Relaxed structures: YPdGe2

Films of YPdGe2 with (001) faces were cut to different thicknesses. Each has the bulk's composition, and bare surfaces. Indices refer to the conventional cell of the ordered crystal (Cmcm). The in-plane lattice was held at the bulk's, and all atoms relaxed.

YPdGe2 (Cmcm), relaxed in PBEsol:
{"group": "Cmcm", "cell": {"a": 3.958, "b": 17.995, "c": 4.255}, "sites": [["Ge", "4c", 0, 0.255, 0.25], ["Ge", "4c", 0, 0.4654, 0.75], ["Pd", "4c", 0, 0.332, 0.75], ["Y", "4c", 0, 0.1014, 0.75]]}

The (001) surface of YPdGe2 (Cmcm), 4.3 Å film, relaxed in r2SCAN:
8
Lattice="9.2455 -0.026 0 -0.8665 3.934 0 0 0 15.1279" pbc="T T F"
Pd 5.773 1.272 6.419
Ge 8.338 1.836 6.409
Ge 3.804 2.9 6.497
Y 1.787 0.394 6.919
Y 6.592 3.514 8.209
Ge 4.575 1.008 8.631
Ge 0.041 2.072 8.719
Pd 2.606 2.636 8.709

The (001) surface of YPdGe2 (Cmcm), 4.3 Å film, relaxed in PBEsol:
8
Lattice="9.2117 0.0025 0 -0.8514 3.8656 0 0 0 15.1279" pbc="T T F"
Pd 5.765 1.27 6.43
Ge 8.305 1.829 6.406
Ge 3.792 2.862 6.477
Y 1.782 0.393 6.91
Y 6.578 3.475 8.218
Ge 4.569 1.006 8.651
Ge 0.055 2.039 8.722
Pd 2.596 2.598 8.698

The (001) surface of YPdGe2 (Cmcm), 6.4 Å film, relaxed in r2SCAN:
12
Lattice="9.2455 -0.026 0 -0.8665 3.934 0 0 0 17.2558" pbc="T T F"
Ge 8.306 1.83 6.394
Ge 3.927 2.927 6.484
Pd 5.84 1.286 6.627
Y 1.765 0.389 6.727
Ge 4.371 0.963 8.628
Ge 0.081 2.08 8.628
Pd 2.491 2.611 8.628
Y 6.619 3.52 8.628
Y 1.765 0.389 10.529
Pd 5.84 1.286 10.629
Ge 3.927 2.927 10.772
Ge 8.306 1.83 10.861

The (001) surface of YPdGe2 (Cmcm), 6.4 Å film, relaxed in PBEsol:
12
Lattice="9.2117 0.0025 0 -0.8514 3.8656 0 0 0 17.2558" pbc="T T F"
Ge 8.278 1.823 6.376
Ge 3.907 2.887 6.477
Pd 5.84 1.286 6.613
Y 1.77 0.39 6.744
Ge 4.389 0.967 8.628
Ge 0.072 2.042 8.628
Pd 2.481 2.573 8.628
Y 6.578 3.475 8.628
Y 1.77 0.39 10.512
Pd 5.84 1.286 10.643
Ge 3.907 2.887 10.779
Ge 8.278 1.823 10.88

The (001) surface of YPdGe2 (Cmcm), 8.5 Å film, relaxed in r2SCAN:
16
Lattice="9.2455 -0.026 0 -0.8665 3.934 0 0 0 19.3838" pbc="T T F"
Pd 5.898 1.299 6.479
Ge 8.381 1.846 6.463
Ge 3.834 2.907 6.45
Y 1.928 0.425 6.758
Ge 4.488 0.988 8.477
Y 6.598 3.516 8.478
Ge 0.199 2.106 8.654
Pd 2.59 2.633 8.781
Pd 5.789 1.275 10.602
Ge 8.18 1.802 10.73
Y 1.781 0.392 10.906
Ge 3.891 2.92 10.907
Y 6.451 3.483 12.625
Ge 4.545 1.001 12.933
Ge -0.002 2.062 12.92
Pd 2.481 2.609 12.905

The (001) surface of YPdGe2 (Cmcm), 8.5 Å film, relaxed in PBEsol:
16
Lattice="9.2117 0.0025 0 -0.8514 3.8656 0 0 0 19.3838" pbc="T T F"
Ge 8.322 1.833 6.442
Pd 5.858 1.29 6.511
Ge 3.833 2.871 6.457
Y 1.917 0.422 6.779
Ge 4.469 0.984 8.535
Y 6.593 3.479 8.515
Ge 0.178 2.066 8.637
Pd 2.553 2.589 8.761
Pd 5.808 1.279 10.623
Ge 8.182 1.802 10.746
Ge 3.891 2.884 10.848
Y 1.767 0.389 10.869
Y 6.443 3.446 12.605
Ge 4.527 0.997 12.927
Ge 0.038 2.035 12.942
Pd 2.502 2.578 12.873
